Relaxed structures: CsAlSi

In CsAlSi, every Cs atom was replaced by Na or Rb. Each began in the structure of CsAlSi, and the atoms and the lattice relaxed within its symmetry.

CsAlSi (P-6m2), relaxed in GAM (VASP):
{"group": "P-6m2", "cell": {"a": 4.266, "c": 6.297}, "sites": [["Al", "1b", 0, 0, 0.5], ["Cs", "1e", "2/3", "1/3", 0], ["Si", "1d", "1/3", "2/3", 0.5]]}

CsAlSi (P-6m2), relaxed in MS2 (GPAW):
{"group": "P-6m2", "cell": {"a": 4.249, "c": 6.198}, "sites": [["Al", "1b", 0, 0, 0.5], ["Cs", "1e", "2/3", "1/3", 0], ["Si", "1d", "1/3", "2/3", 0.5]]}

CsAlSi (P-6m2), relaxed in SOGGA11-X (VASP):
{"group": "P-6m2", "cell": {"a": 4.248, "c": 6.253}, "sites": [["Al", "1b", 0, 0, 0.5], ["Cs", "1e", "2/3", "1/3", 0], ["Si", "1d", "1/3", "2/3", 0.5]]}

CsAlSi (P-6m2), relaxed in HSE06 (VASP):
{"group": "P-6m2", "cell": {"a": 4.253, "c": 6.228}, "sites": [["Al", "1b", 0, 0, 0.5], ["Cs", "1e", "2/3", "1/3", 0], ["Si", "1d", "1/3", "2/3", 0.5]]}

CsAlSi (P-6m2), relaxed in optB88-vdW (SIESTA):
{"group": "P-6m2", "cell": {"a": 4.313, "c": 6.121}, "sites": [["Al", "1b", 0, 0, 0.5], ["Cs", "1e", "2/3", "1/3", 0], ["Si", "1d", "1/3", "2/3", 0.5]]}

NaAlSi (P-6m2), relaxed in GAM (VASP):
{"group": "P-6m2", "cell": {"a": 4.16, "c": 4.86}, "sites": [["Al", "1b", 0, 0, 0.5], ["Na", "1e", "2/3", "1/3", 0], ["Si", "1d", "1/3", "2/3", 0.5]]}

NaAlSi (P-6m2), relaxed in HSE06 (VASP):
{"group": "P-6m2", "cell": {"a": 4.163, "c": 4.817}, "sites": [["Al", "1b", 0, 0, 0.5], ["Na", "1e", "2/3", "1/3", 0], ["Si", "1d", "1/3", "2/3", 0.5]]}

NaAlSi (P-6m2), relaxed in optB88-vdW (SIESTA):
{"group": "P-6m2", "cell": {"a": 4.224, "c": 4.685}, "sites": [["Al", "1b", 0, 0, 0.5], ["Na", "1e", "2/3", "1/3", 0], ["Si", "1d", "1/3", "2/3", 0.5]]}

RbAlSi (P-6m2), relaxed in GAM (VASP):
{"group": "P-6m2", "cell": {"a": 4.241, "c": 5.841}, "sites": [["Al", "1b", 0, 0, 0.5], ["Rb", "1e", "2/3", "1/3", 0], ["Si", "1d", "1/3", "2/3", 0.5]]}

RbAlSi (P-6m2), relaxed in MS2 (GPAW):
{"group": "P-6m2", "cell": {"a": 4.238, "c": 5.811}, "sites": [["Al", "1b", 0, 0, 0.5], ["Rb", "1e", "2/3", "1/3", 0], ["Si", "1d", "1/3", "2/3", 0.5]]}

RbAlSi (P-6m2), relaxed in SOGGA11-X (VASP):
{"group": "P-6m2", "cell": {"a": 4.232, "c": 5.789}, "sites": [["Al", "1b", 0, 0, 0.5], ["Rb", "1e", "2/3", "1/3", 0], ["Si", "1d", "1/3", "2/3", 0.5]]}

RbAlSi (P-6m2), relaxed in HSE06 (VASP):
{"group": "P-6m2", "cell": {"a": 4.239, "c": 5.852}, "sites": [["Al", "1b", 0, 0, 0.5], ["Rb", "1e", "2/3", "1/3", 0], ["Si", "1d", "1/3", "2/3", 0.5]]}

RbAlSi (P-6m2), relaxed in optB88-vdW (SIESTA):
{"group": "P-6m2", "cell": {"a": 4.299, "c": 5.731}, "sites": [["Al", "1b", 0, 0, 0.5], ["Rb", "1e", "2/3", "1/3", 0], ["Si", "1d", "1/3", "2/3", 0.5]]}

RbAlSi (P-6m2), held on the lattice of CsAlSi, relaxed in r2SCAN (VASP):
{"group": "P-6m2", "cell": {"a": 4.256, "c": 6.25}, "sites": [["Al", "1b", 0, 0, 0.5], ["Rb", "1e", "2/3", "1/3", 0], ["Si", "1d", "1/3", "2/3", 0.5]]}

RbAlSi (P-6m2), held on the lattice of CsAlSi, relaxed in PBEsol (Quantum ESPRESSO):
{"group": "P-6m2", "cell": {"a": 4.243, "c": 6.069}, "sites": [["Al", "1b", 0, 0, 0.5], ["Rb", "1e", "2/3", "1/3", 0], ["Si", "1d", "1/3", "2/3", 0.5]]}

RbAlSi (P-6m2), held on the lattice of CsAlSi, relaxed in GAM (VASP):
{"group": "P-6m2", "cell": {"a": 4.266, "c": 6.297}, "sites": [["Al", "1b", 0, 0, 0.5], ["Rb", "1e", "2/3", "1/3", 0], ["Si", "1d", "1/3", "2/3", 0.5]]}

RbAlSi (P-6m2), held on the lattice of CsAlSi, relaxed in MS2 (GPAW):
{"group": "P-6m2", "cell": {"a": 4.249, "c": 6.197}, "sites": [["Al", "1b", 0, 0, 0.5], ["Rb", "1e", "2/3", "1/3", 0], ["Si", "1d", "1/3", "2/3", 0.5]]}

RbAlSi (P-6m2), held on the lattice of CsAlSi, relaxed in HSE06 (VASP):
{"group": "P-6m2", "cell": {"a": 4.253, "c": 6.228}, "sites": [["Al", "1b", 0, 0, 0.5], ["Rb", "1e", "2/3", "1/3", 0], ["Si", "1d", "1/3", "2/3", 0.5]]}

RbAlSi (P-6m2), held on the lattice of CsAlSi, relaxed in optB88-vdW (SIESTA):
{"group": "P-6m2", "cell": {"a": 4.313, "c": 6.121}, "sites": [["Al", "1b", 0, 0, 0.5], ["Rb", "1e", "2/3", "1/3", 0], ["Si", "1d", "1/3", "2/3", 0.5]]}
